Relaxed structures: HfGe3Si2N8

In HfGe3Si2N8, one N atom in 16 (next to 1 Ge, 1 Hf and 2 Si) was replaced by C, P or As. All runs used one cell of 28 atoms, in which the atoms and the lattice relaxed.

HfGe3Si2N8 (C2/m), relaxed in PBEsol (GPAW):
{"group": "C2/m", "cell": {"a": 10.065, "b": 5.833, "c": 5.854, "beta": 124.92}, "sites": [["Ge", "2c", 0, 0, 0.5], ["Ge", "4i", 0.1182, 0.5, 0.8601], ["Hf", "2a", 0, 0, 0], ["N", "4i", 0.2443, 0, 0.7185], ["N", "4i", 0.2456, 0.5, 0.7178], ["N", "8j", 0.019, 0.2452, 0.2808], ["Si", "4f", 0.25, 0.25, 0.5]]}

C substituting for N (next to 1 Ge, 1 Hf and 2 Si) in HfGe3Si2N8 (C2/m), 1 in 16, spin-polarized, relaxed in r2SCAN (VASP):
28
Lattice="0 -5.8405 0 -1.6531 2.9203 -4.7689 10.0753 0 -0.0549" pbc="T T T"
Hf -1.628 -2.92 -4.741
Ge 6.728 0 -4.157
Ge 1.773 -2.92 -4.148
N 5.005 -2.92 -3.458
N 7.633 -1.482 -3.492
N 2.649 -1.423 -3.459
N 4.99 0 -3.458
N 2.649 1.423 -3.459
N 7.633 1.482 -3.492
C 0.01 -2.92 -3.362
N -0.048 0 -3.425
Ge 6.725 -2.92 -2.427
Si 4.215 -1.446 -2.423
Si 9.215 -1.433 -2.449
Ge 1.693 0 -2.41
Si 4.215 1.446 -2.423
Si 9.215 1.433 -2.449
N 5.805 -4.353 -1.368
N 3.415 -2.92 -1.361
N 8.428 -2.92 -1.379
N 5.805 -1.488 -1.368
N 3.435 0 -1.378
N 8.476 0 -1.374
N 0.763 -4.415 -1.34
N 0.763 -1.426 -1.34
Ge 1.662 -2.92 -0.674
Ge 6.696 0 -0.699
Hf 5.03 -2.92 -0.046

C substituting for N (next to 1 Ge, 1 Hf and 2 Si) in HfGe3Si2N8 (C2/m), 1 in 16, spin-polarized, relaxed in PBEsol (GPAW):
28
Lattice="0 -5.8588 0 -1.66 2.9294 -4.7742 10.1132 0 -0.0535" pbc="T T T"
Hf -1.625 -2.929 -4.741
Ge 1.771 -2.929 -4.151
Ge 6.749 0 -4.165
N 5.021 -2.929 -3.461
N 7.661 -1.486 -3.494
N 2.659 -1.427 -3.46
N 5.005 0 -3.459
N 2.659 1.427 -3.46
N 7.661 1.486 -3.494
C 0.007 -2.929 -3.359
N -0.049 0 -3.427
Ge 6.749 -2.929 -2.431
Si 4.23 -1.45 -2.426
Si 9.251 -1.443 -2.448
Ge 1.702 0 -2.413
Si 4.23 1.45 -2.426
Si 9.251 1.443 -2.448
N 5.827 -4.367 -1.372
N 3.426 -2.929 -1.367
N 8.461 -2.929 -1.381
N 5.827 -1.492 -1.372
N 3.45 0 -1.381
N 8.509 0 -1.378
N 0.766 -4.427 -1.344
N 0.766 -1.431 -1.344
Ge 1.67 -2.929 -0.666
Ge 6.724 0 -0.695
Hf 5.046 -2.929 -0.051

P substituting for N (next to 1 Ge, 1 Hf and 2 Si) in HfGe3Si2N8 (C2/m), 1 in 16, relaxed in r2SCAN (VASP) (doubtful: the result may have an error that comes from the set-up or the analysis):
28
Lattice="0 -5.8316 0 -1.9559 2.9158 -4.7364 11.0612 0 0.2366" pbc="T T T"
Hf 3.584 0 -4.57
Ge 7.055 0 -4.122
Ge 2.073 -2.916 -3.833
N 8.06 -1.494 -3.501
N 8.06 1.494 -3.501
N -0.55 0 -3.363
N 5.383 -2.916 -3.29
N 5.355 0 -3.319
N 3.01 -1.428 -3.167
N 3.01 1.428 -3.167
P -0.142 -2.916 -2.972
Si 9.488 -1.3 -2.455
Si 9.488 1.3 -2.455
Ge 7.161 -2.916 -2.362
Si 4.686 -4.383 -2.218
Si 4.686 -1.449 -2.218
Ge 2.296 0 -1.836
N 8.819 -2.916 -1.315
N 6.311 -4.34 -1.237
N 6.311 -1.492 -1.237
N 9.018 0 -1.228
N 3.912 -2.916 -1.1
N 4.035 0 -1.119
N 1.34 -4.485 -0.958
N 1.34 -1.346 -0.958
Ge 7.21 0 -0.551
Ge 2.079 -2.916 -0.423
Hf -0.075 0 -0.403

P substituting for N (next to 1 Ge, 1 Hf and 2 Si) in HfGe3Si2N8 (C2/m), 1 in 16, relaxed in PBEsol (GPAW) (doubtful: the result may have an error that comes from the set-up or the analysis):
28
Lattice="0 -5.8025 0 -2.0776 2.9013 -4.6533 11.4171 0 0.3696" pbc="T T T"
Hf 3.657 0 -4.4
Ge 7.193 0 -4.011
Ge 2.121 -2.901 -3.565
N 8.264 -1.509 -3.489
N 8.264 1.509 -3.489
N 5.504 -2.901 -3.165
N -0.618 0 -3.199
N 5.486 0 -3.192
N 3.164 -1.431 -2.972
N 3.164 1.431 -2.972
P -0.192 -2.901 -2.614
Si 9.654 -1.337 -2.353
Si 9.654 1.337 -2.353
Ge 7.317 -2.901 -2.334
Si 4.839 -4.365 -2.083
Si 4.839 -1.438 -2.083
Ge 2.48 0 -1.643
N 8.987 -2.901 -1.269
N 6.496 -4.306 -1.174
N 6.496 -1.496 -1.174
N 9.143 0 -1.163
N 1.422 -4.469 -0.87
N 4.045 -2.901 -0.915
N 1.422 -1.334 -0.87
N 4.228 0 -0.934
Hf -0.152 0 -0.697
Ge 7.38 0 -0.472
Ge 2.204 -2.901 -0.329

As substituting for N (next to 1 Ge, 1 Hf and 2 Si) in HfGe3Si2N8 (C2/m), 1 in 16, relaxed in r2SCAN (VASP) (doubtful: the result may have an error that comes from the set-up or the analysis):
28
Lattice="0 -5.8045 0 -2.0782 2.9023 -4.651 11.4593 0 0.3575" pbc="T T T"
Hf 3.661 0 -4.416
Ge 7.208 0 -4.026
Ge 2.207 -2.902 -3.582
N 8.282 -1.504 -3.498
N 8.282 1.504 -3.498
N 5.535 -2.902 -3.167
N -0.677 0 -3.224
N 5.515 0 -3.205
N 3.217 -1.428 -2.978
N 3.217 1.428 -2.978
As -0.157 -2.902 -2.597
Si 9.647 -1.314 -2.361
Si 9.647 1.314 -2.361
Ge 7.339 -2.902 -2.337
Si 4.876 -1.425 -2.101
Si 4.876 1.425 -2.101
Ge 2.517 0 -1.625
N 8.993 -2.902 -1.273
N 6.517 -4.31 -1.179
N 6.517 -1.495 -1.179
N 9.154 0 -1.175
N 4.263 0 -0.951
N 1.462 -4.489 -0.866
N 4.046 -2.902 -0.888
N 1.462 -1.315 -0.866
Hf -0.133 0 -0.686
Ge 7.399 0 -0.482
Ge 2.194 -2.902 -0.329

As substituting for N (next to 1 Ge, 1 Hf and 2 Si) in HfGe3Si2N8 (C2/m), 1 in 16, relaxed in PBEsol (GPAW) (doubtful: the result may have an error that comes from the set-up or the analysis):
28
Lattice="0 -5.8068 0 -2.1094 2.9034 -4.6368 11.5598 0 0.3885" pbc="T T T"
Hf 3.682 0 -4.384
Ge 7.254 0 -4
Ge 2.221 -2.903 -3.528
N 8.338 -1.513 -3.496
N 8.338 1.513 -3.496
N -0.687 0 -3.197
N 5.55 0 -3.175
N 5.569 -2.903 -3.137
N 3.256 -1.43 -2.929
N 3.256 1.43 -2.929
As -0.144 -2.903 -2.523
Ge 7.391 -2.903 -2.335
Si 9.711 -1.333 -2.341
Si 9.711 1.333 -2.341
Si 4.92 -4.383 -2.069
Si 4.92 -1.424 -2.069
Ge 2.551 0 -1.591
N 9.063 -2.903 -1.266
N 6.575 -4.307 -1.163
N 6.575 -1.499 -1.163
N 9.212 0 -1.157
N 1.456 -4.487 -0.861
N 1.456 -1.32 -0.861
N 4.315 0 -0.906
N 4.077 -2.903 -0.84
Hf -0.164 0 -0.753
Ge 7.457 0 -0.458
Ge 2.224 -2.903 -0.315
